Relaxed structures: SnSiC2

In SnSiC2, one C atom in 16 (next to 3 Si and 1 Sn) was replaced by N or P. All runs used one cell of 32 atoms, in which the atoms and the lattice relaxed.

N substituting for C (next to 3 Si and 1 Sn) in SnSiC2 (P3m1), 1 in 16, relaxed in PBE (Quantum ESPRESSO):
{"group": "P3m1", "cell": {"a": 6.705, "c": 10.991}, "sites": [["C", "1b", "1/3", "2/3", 0.2778], ["C", "1c", "2/3", "1/3", 0.0036], ["C", "1c", "2/3", "1/3", 0.501], ["C", "3d", 0.0002, 0.5001, 0.7247], ["C", "3d", 0.166, 0.3319, 0.501], ["C", "3d", 0.1666, 0.3333, 0.0025], ["C", "3d", 0.3332, 0.1666, 0.2773], ["N", "1a", 0, 0, 0.7232], ["Si", "1b", "1/3", "2/3", 0.4487], ["Si", "1c", "2/3", "1/3", 0.6728], ["Si", "3d", 0.1714, 0.3428, 0.672], ["Si", "3d", 0.3328, 0.1664, 0.4473], ["Sn", "1a", 0, 0, 0.9262], ["Sn", "1c", "2/3", "1/3", 0.2007], ["Sn", "3d", 0.1666, 0.3333, 0.2006], ["Sn", "3d", 0.5002, 0.0005, 0.9261]]}
